Relaxed structures: Ga3AlN4

A uniaxial stress strained Ga3AlN4 along [111]. Positive strain is tensile. The atoms and the rest of the lattice relaxed, so that the only stress is the imposed one.

Ga3AlN4 (P-43m), relaxed in rSCAN (GPAW):
{"group": "P-43m", "cell": {"a": 4.496}, "sites": [["Al", "1a", 0, 0, 0], ["Ga", "3c", 0, 0.5, 0.5], ["N", "4e", 0.243, 0.243, 0.243]]}

Ga3AlN4 (P-43m), -1% uniaxial strain along [111], relaxed in PBEsol (VASP):
{"group": "R3m", "cell": {"a": 6.328, "c": 7.658}, "sites": [["Al", "3a", 0, 0, 0.9996], ["Ga", "9b", 0.1667, 0.3334, 0.3327], ["N", "3a", 0, 0, 0.2458], ["N", "9b", 0.17, 0.3401, 0.5856]]}

Ga3AlN4 (P-43m), -1% uniaxial strain along [111], relaxed in rSCAN (GPAW):
{"group": "R3m", "cell": {"a": 6.371, "c": 7.709}, "sites": [["Al", "3a", 0, 0, 0.9996], ["Ga", "9b", 0.1667, 0.3335, 0.3326], ["N", "3a", 0, 0, 0.2437], ["N", "9b", 0.1714, 0.3428, 0.5863]]}

Ga3AlN4 (P-43m), -0.5% uniaxial strain along [111], relaxed in PBEsol (VASP):
{"group": "R3m", "cell": {"a": 6.322, "c": 7.697}, "sites": [["Al", "3a", 0, 0, 0.9998], ["Ga", "9b", 0.1667, 0.3334, 0.333], ["N", "3a", 0, 0, 0.2454], ["N", "9b", 0.17, 0.34, 0.5853]]}

Ga3AlN4 (P-43m), -0.5% uniaxial strain along [111], relaxed in rSCAN (GPAW):
{"group": "R3m", "cell": {"a": 6.364, "c": 7.748}, "sites": [["Al", "3a", 0, 0, 0.9998], ["Ga", "9b", 0.1667, 0.3334, 0.333], ["N", "3a", 0, 0, 0.2434], ["N", "9b", 0.1714, 0.3428, 0.586]]}

Ga3AlN4 (P-43m), +0.5% uniaxial strain along [111], relaxed in PBEsol (VASP):
{"group": "R3m", "cell": {"a": 6.311, "c": 7.774}, "sites": [["Al", "3a", 0, 0, 0.9998], ["Ga", "9b", 0.1667, 0.3334, 0.333], ["N", "3a", 0, 0, 0.7553], ["N", "9b", 0.0066, 0.5033, 0.7486]]}

Ga3AlN4 (P-43m), +0.5% uniaxial strain along [111], relaxed in rSCAN (GPAW):
{"group": "R3m", "cell": {"a": 6.352, "c": 7.826}, "sites": [["Al", "3a", 0, 0, 0.9998], ["Ga", "9b", 0.1667, 0.3334, 0.333], ["N", "3a", 0, 0, 0.7574], ["N", "9b", 0.0093, 0.5046, 0.748]]}

Ga3AlN4 (P-43m), +1% uniaxial strain along [111], relaxed in PBEsol (VASP):
{"group": "R3m", "cell": {"a": 6.306, "c": 7.813}, "sites": [["Al", "3a", 0, 0, 0.9996], ["Ga", "9b", 0.1667, 0.3334, 0.3327], ["N", "3a", 0, 0, 0.7557], ["N", "9b", 0.0066, 0.5033, 0.7489]]}

Ga3AlN4 (P-43m), +1% uniaxial strain along [111], relaxed in rSCAN (GPAW):
{"group": "R3m", "cell": {"a": 6.346, "c": 7.865}, "sites": [["Al", "3a", 0, 0, 0.9997], ["Ga", "9b", 0.1667, 0.3334, 0.3327], ["N", "3a", 0, 0, 0.7577], ["N", "9b", 0.0092, 0.5046, 0.7482]]}

Ga3AlN4 (P-43m), +1% uniaxial strain along [111], other dimensions held, relaxed in PBEsol (VASP):
{"group": "R3m", "cell": {"a": 6.316, "c": 7.813}, "sites": [["Al", "3a", 0, 0, 0.9997], ["Ga", "9b", 0.1667, 0.3334, 0.3328], ["N", "3a", 0, 0, 0.7556], ["N", "9b", 0.0066, 0.5033, 0.7488]]}

Ga3AlN4 (P-43m), +1% uniaxial strain along [111], other dimensions held, relaxed in rSCAN (GPAW):
{"group": "R3m", "cell": {"a": 6.358, "c": 7.865}, "sites": [["Al", "3a", 0, 0, 0.9997], ["Ga", "9b", 0.1667, 0.3334, 0.3328], ["N", "3a", 0, 0, 0.7575], ["N", "9b", 0.0092, 0.5046, 0.7481]]}
